Relaxed structures from a DFT study of interstitial Li in MoS2 (P63/mmc)

They can include metastable forms and reference structures, such as a clean host or a free molecule. Learned potentials proposed many of the starting structures, and made any amorphous part.

A periodic cell (LiMo18S36, net moment 1 μB), relaxed in DD-RSH-CAM:
55
Lattice="9.5196 0 0 4.7598 8.2442 0 0 0 12.4361" pbc="T T T"
Li 3.169 1.844 0.417
S 1.553 0.887 1.701
S 4.787 0.883 1.701
S 7.93 0.923 1.671
S 3.178 3.738 1.676
S 6.344 3.661 1.664
S 9.525 3.665 1.66
S 4.763 6.419 1.658
S 7.932 6.395 1.66
S 11.109 6.411 1.663
Mo 6.35 1.839 3.204
Mo 9.503 1.845 3.203
Mo 3.156 1.888 3.215
Mo 4.773 4.604 3.2
Mo 7.929 4.565 3.188
Mo 11.096 4.591 3.201
Mo 6.346 7.275 3.203
Mo 9.513 7.267 3.204
Mo 12.691 7.32 3.193
S 1.588 0.904 4.719
S 4.75 0.904 4.72
S 7.929 0.916 4.728
S 3.18 3.699 4.739
S 6.35 3.666 4.726
S 9.519 3.669 4.73
S 4.757 6.419 4.737
S 7.93 6.389 4.731
S 11.114 6.412 4.732
S 3.174 1.832 7.687
S 6.365 1.836 7.705
S 9.503 1.834 7.706
S 4.774 4.592 7.707
S 7.934 4.579 7.724
S 11.093 4.591 7.706
S 6.342 7.313 7.706
S 9.524 7.311 7.705
S 12.691 7.327 7.726
Mo 1.573 0.909 9.217
Mo 4.784 0.908 9.215
Mo 3.176 3.689 9.216
Mo 7.936 0.92 9.255
Mo 6.35 3.666 9.252
Mo 9.526 3.664 9.252
Mo 4.766 6.415 9.254
Mo 7.936 6.418 9.25
Mo 11.108 6.413 9.254
S 3.174 1.831 10.666
S 6.34 1.826 10.78
S 9.527 1.824 10.78
S 4.752 4.576 10.779
S 7.934 4.579 10.786
S 11.114 4.575 10.78
S 6.346 7.335 10.779
S 9.52 7.335 10.78
S 12.692 7.325 10.79
